Crystal record: BaSrCaF6 (Imm2)

BaSrCaF6 was derived from Ba2CaF6 (Immm) by replacing 50% of the Ba by Sr in an ordered pattern.

Our DFT code relaxed the cell in r2SCAN, with our DFT code's soft PAW datasets, plane waves to 500 eV, Gaussian smearing of 0.02 eV. That geometry also served for the hybrid HSE06 (our DFT code). A copy was also relaxed with PBEsol (our DFT code).

Computing times, on virtual CPUs of a shared AMD EPYC server
Method | k-points | One run
r2SCAN (our DFT code) | 6×6×6 | 98 s on 1 CPU
PBEsol (our DFT code) | 6×6×6 | 57 s on 1 CPU
r2SCAN+D3(BJ)-ATM (our DFT code) | 6×6×6 | 52 s on 1 CPU
TASK (VASP) | 6×6×6 | not given
HSE06 (our DFT code) | 3×3×3 | 52 s on 1 CPU
r2SCAN50 (our DFT code) | 3×3×3 | 79 s on 1 CPU
HSE06+BSE (VASP) | 4×4×4 | not given
One run is the wall time to compute the 9-atom cell from scratch, at fixed geometry with those k-points, plus any analysis of its bands, orbitals and charges, which differs between methods. The time of a method with +BSE in its name includes its semilocal bands and screening, but not the run whose gap it borrows.

Orthorhombic, Imm2 (No. 44), with a = 4.118 Å, b = 5.858 Å, c = 12.229 Å
F 4d (0, 0.272, 0.5057), 4d (0, 0.226, 0.8396), 4d (0, 0.252, 0.1548)
Ca 2a (0, 0, 0.0018)
Sr 2a (0, 0, 0.6631)
Ba 2a (0, 0, 0.3349)

Ba has 8 F at 2.61 to 2.65 Å; Sr has 8 F at 2.50 to 2.53 Å; Ca has 8 F at 2.38 to 2.46 Å.

Band gap (eV): r2SCAN gives 7.44, HSE06 gives 8.82, PBEsol gives 6.77
Formation energy (eV/atom): r2SCAN gives −4.187, PBEsol gives −3.908
Volume per atom (Å³): r2SCAN gives 16.39, PBEsol gives 16.09
Mean static permittivity: r2SCAN gives 7.9, PBEsol gives 8.8
Bulk modulus (GPa): PBEsol gives 72
Harmonic-mean electron mass (m_e): r2SCAN gives 0.539, PBEsol gives 0.515

In r2SCAN the gap is indirect; the valence edge is mainly F p. TASK in the program VASP disagrees on the harmonic-mean electron mass, giving 2.134 m_e. r2SCAN50 typically makes a semiconductor's gap 2.2 eV too wide. The hybrid r2SCAN50 in our DFT code disagrees on the band gap, giving 12.46 eV. Excitons were added by the Bethe-Salpeter equation (HSE06+BSE, in VASP), on PBEsol bands moved rigidly to the gap of HSE06. In tests, such excitons' binding energies lay up to 35% above those of published calculations. The ions are held still. In a polar crystal their screening weakens the real binding, at times severalfold if it is well under 1 eV. The equation's k-mesh and limited bands can put its refractive index 5% off, or 10% near the absorption edge. HSE06's gap is often 1 to 3 eV too narrow in a wide-gap crystal, and about 1 eV in a thin film, which puts the excitons too low by as much, and an index up to 15% too high. In HSE06+BSE, the lowest direct exciton's binding energy is 1.29 eV, the lowest bright exciton's energy is 7.60 eV and the mean refractive index at 589 nm is 1.57. The binding energy counts from the smallest direct gap, and that exciton is bright.

At 0 K, r2SCAN finds no imaginary vibration at the zone centre. Its r2SCAN energy of mixing from Ba2CaF6 and Sr2CaF6 in the Immm structure is +10 meV/atom.